Relaxed structures: CuNi3

The outermost plane of Cu on both faces of a (111) film of CuNi3 was replaced by Co, Ag or Pt. The film has 16 atoms in its cell. They relaxed, at the in-plane lattice that an earlier step gave it.

A (111) film of CuNi3, about 8 Å thick, spin-polarized, relaxed in PBEsol:
16
Lattice="4.9285 0 0 -2.4643 4.2682 0 0 0 19.0376" pbc="T T F"
Cu 1.232 0.711 6.455
Ni 3.696 0.715 6.545
Ni -0.003 2.844 6.545
Ni 2.467 2.844 6.545
Ni 0.007 1.419 8.509
Ni 2.458 1.419 8.509
Ni -1.232 3.565 8.509
Cu 1.232 3.557 8.533
Ni 0.007 0.004 10.529
Ni 2.458 0.004 10.529
Cu -1.232 2.134 10.505
Ni 1.232 2.126 10.529
Ni 3.696 0.708 12.492
Ni 0.003 2.847 12.492
Ni 2.461 2.847 12.492
Cu 1.232 0.711 12.583

A (111) film of CuNi3, about 8 Å thick, with Co for the outermost Cu, spin-polarized, relaxed in PBEsol:
16
Lattice="4.9285 0 0 -2.4643 4.2682 0 0 0 19.1291" pbc="T T F"
Co 1.232 0.711 6.628
Ni 3.696 0.715 6.572
Ni -0.003 2.844 6.572
Ni 2.467 2.844 6.572
Ni 0.007 1.419 8.548
Ni 2.458 1.419 8.548
Ni -1.232 3.564 8.548
Cu 1.232 3.557 8.573
Ni 0.007 0.004 10.581
Ni 2.458 0.004 10.581
Cu -1.232 2.134 10.557
Ni 1.232 2.127 10.581
Co 1.232 0.711 12.502
Ni 3.696 0.708 12.557
Ni 0.003 2.847 12.557
Ni 2.461 2.847 12.557

A (111) film of CuNi3, about 8 Å thick, with Ag for the outermost Cu, spin-polarized, relaxed in PBEsol:
16
Lattice="4.9285 0 0 -2.4643 4.2682 0 0 0 19.1291" pbc="T T F"
Ag 1.232 0.711 6.131
Ni 3.696 0.709 6.606
Ni 0.002 2.847 6.606
Ni 2.462 2.847 6.606
Ni 0.016 1.413 8.545
Ni 2.448 1.413 8.545
Ni -1.232 3.576 8.545
Cu 1.232 3.557 8.6
Cu -1.232 2.134 10.529
Ni 0.016 0.009 10.584
Ni 2.448 0.009 10.584
Ni 1.232 2.115 10.584
Ni 3.696 0.714 12.523
Ni -0.002 2.844 12.523
Ni 2.466 2.844 12.523
Ag 1.232 0.711 12.998

A (111) film of CuNi3, about 8 Å thick, with Pt for the outermost Cu, spin-polarized, relaxed in PBEsol:
16
Lattice="4.9285 0 0 -2.4643 4.2682 0 0 0 19.1291" pbc="T T F"
Pt 1.232 0.711 6.459
Ni 3.696 0.719 6.539
Ni -0.006 2.842 6.539
Ni 2.471 2.842 6.539
Ni -0.007 1.427 8.558
Ni 2.471 1.427 8.558
Ni -1.232 3.549 8.558
Cu 1.232 3.557 8.567
Cu -1.232 2.134 10.562
Ni 1.232 2.142 10.571
Ni 0.007 4.264 10.571
Ni 2.458 4.264 10.571
Ni 3.696 0.704 12.59
Ni 0.006 2.849 12.59
Ni 2.458 2.849 12.59
Pt 1.232 0.711 12.67
